Relaxed structures: Mn2FeGe

A uniaxial stress strained Mn2FeGe along [001]. Positive strain is tensile. Indices refer to the conventional cell of the ordered crystal (Ama2). On the hexagonal axes of the simpler crystal in which Mn and Fe aren't told apart, [001] is of the type <11-20>. The atoms and the rest of the lattice relaxed, so that the only stress is the imposed one.

Mn2FeGe (Ama2), spin-polarized, relaxed in PBE (VASP):
{"group": "Ama2", "cell": {"a": 4.163, "b": 8.935, "c": 5.133}, "sites": [["Fe", "4b", 0.25, 0.0805, 0.2401], ["Ge", "4b", 0.25, 0.334, 0.0005], ["Mn", "4b", 0.25, 0.0811, 0.7592], ["Mn", "4b", 0.25, 0.3403, 0.5002]]}

Mn2FeGe (Ama2), -1.5% uniaxial strain along [001], spin-polarized, relaxed in PBE (VASP):
{"group": "Ama2", "cell": {"a": 4.173, "b": 8.991, "c": 5.056}, "sites": [["Fe", "4b", 0.25, 0.0799, 0.2402], ["Ge", "4b", 0.25, 0.3331, 0.0005], ["Mn", "4b", 0.25, 0.0804, 0.7593], ["Mn", "4b", 0.25, 0.3389, 0.5001]]}

Mn2FeGe (Ama2), -3% uniaxial strain along [001], spin-polarized, relaxed in PBE (VASP):
{"group": "Ama2", "cell": {"a": 4.182, "b": 9.044, "c": 4.979}, "sites": [["Fe", "4b", 0.25, 0.0792, 0.2406], ["Ge", "4b", 0.25, 0.3322, 0.0003], ["Mn", "4b", 0.25, 0.0797, 0.7591], ["Mn", "4b", 0.25, 0.3377, 0.4999]]}

Mn2FeGe (Ama2), -4.5% uniaxial strain along [001], spin-polarized, relaxed in PBE (VASP):
{"group": "Ama2", "cell": {"a": 4.19, "b": 9.095, "c": 4.902}, "sites": [["Fe", "4b", 0.25, 0.0787, 0.2413], ["Ge", "4b", 0.25, 0.3314, 0.0002], ["Mn", "4b", 0.25, 0.0791, 0.7587], ["Mn", "4b", 0.25, 0.3366, 0.4997]]}

Mn2FeGe (Ama2), -4.5% uniaxial strain along [001], other dimensions held, spin-polarized, relaxed in PBE (VASP):
{"group": "Ama2", "cell": {"a": 4.163, "b": 8.935, "c": 4.902}, "sites": [["Fe", "4b", 0.25, 0.0795, 0.2421], ["Ge", "4b", 0.25, 0.332, 0.0001], ["Mn", "4b", 0.25, 0.0799, 0.7579], ["Mn", "4b", 0.25, 0.3369, 0.4999]]}
